Relaxed structures: Zr2AuGa3

Biaxial strain was applied to Zr2AuGa3 in the (11-20) plane. Positive strain is tensile. Indices refer to the conventional cell of the ordered crystal (R-3m). On the cubic axes of the simpler crystal in which Ga and Au aren't told apart, (11-20) is of the type {110}. The atoms and the rest of the lattice relaxed, so that the only stress is the imposed one.

Zr2AuGa3 (R-3m), -1.2% biaxial strain in the (11-20) plane, relaxed in r2SCAN (VASP):
{"group": "C2/m", "cell": {"a": 9.026, "b": 5.342, "c": 5.216, "beta": 125.06}, "sites": [["Au", "2a", 0, 0, 0], ["Ga", "2c", 0, 0, 0.5], ["Ga", "4e", 0.25, 0.25, 0], ["Zr", "4i", 0.1234, 0.5, 0.3751]]}

Zr2AuGa3 (R-3m), -1.2% biaxial strain in the (11-20) plane, relaxed in PBEsol (VASP):
{"group": "C2/m", "cell": {"a": 8.969, "b": 5.307, "c": 5.183, "beta": 125.08}, "sites": [["Au", "2a", 0, 0, 0], ["Ga", "2c", 0, 0, 0.5], ["Ga", "4e", 0.25, 0.25, 0], ["Zr", "4i", 0.1234, 0.5, 0.375]]}

Zr2AuGa3 (R-3m), +1.2% biaxial strain in the (11-20) plane, relaxed in r2SCAN (VASP):
{"group": "C2/m", "cell": {"a": 9.245, "b": 5.252, "c": 5.343, "beta": 125.06}, "sites": [["Au", "2a", 0, 0, 0], ["Ga", "2c", 0, 0, 0.5], ["Ga", "4e", 0.25, 0.25, 0], ["Zr", "4i", 0.124, 0.5, 0.3773]]}

Zr2AuGa3 (R-3m), +1.2% biaxial strain in the (11-20) plane, relaxed in PBEsol (VASP):
{"group": "C2/m", "cell": {"a": 9.187, "b": 5.216, "c": 5.309, "beta": 125.08}, "sites": [["Au", "2a", 0, 0, 0], ["Ga", "2c", 0, 0, 0.5], ["Ga", "4e", 0.25, 0.25, 0], ["Zr", "4i", 0.1242, 0.5, 0.3774]]}

Zr2AuGa3 (R-3m), +2.4% biaxial strain in the (11-20) plane, relaxed in r2SCAN (VASP):
{"group": "C2/m", "cell": {"a": 9.355, "b": 5.211, "c": 5.406, "beta": 125.06}, "sites": [["Au", "2a", 0, 0, 0], ["Ga", "2c", 0, 0, 0.5], ["Ga", "4e", 0.25, 0.25, 0], ["Zr", "4i", 0.1243, 0.5, 0.3784]]}

Zr2AuGa3 (R-3m), +2.4% biaxial strain in the (11-20) plane, relaxed in PBEsol (VASP):
{"group": "C2/m", "cell": {"a": 9.296, "b": 5.175, "c": 5.372, "beta": 125.08}, "sites": [["Au", "2a", 0, 0, 0], ["Ga", "2c", 0, 0, 0.5], ["Ga", "4e", 0.25, 0.25, 0], ["Zr", "4i", 0.1245, 0.5, 0.3784]]}

Zr2AuGa3 (R-3m), +2.4% biaxial strain in the (11-20) plane, other dimensions held, relaxed in r2SCAN (VASP):
{"group": "C2/m", "cell": {"a": 9.355, "b": 5.296, "c": 5.406, "beta": 125.06}, "sites": [["Au", "2a", 0, 0, 0], ["Ga", "2c", 0, 0, 0.5], ["Ga", "4e", 0.25, 0.25, 0], ["Zr", "4i", 0.124, 0.5, 0.3776]]}

Zr2AuGa3 (R-3m), +2.4% biaxial strain in the (11-20) plane, other dimensions held, relaxed in PBEsol (VASP):
{"group": "C2/m", "cell": {"a": 9.296, "b": 5.26, "c": 5.372, "beta": 125.08}, "sites": [["Au", "2a", 0, 0, 0], ["Ga", "2c", 0, 0, 0.5], ["Ga", "4e", 0.25, 0.25, 0], ["Zr", "4i", 0.1242, 0.5, 0.3775]]}
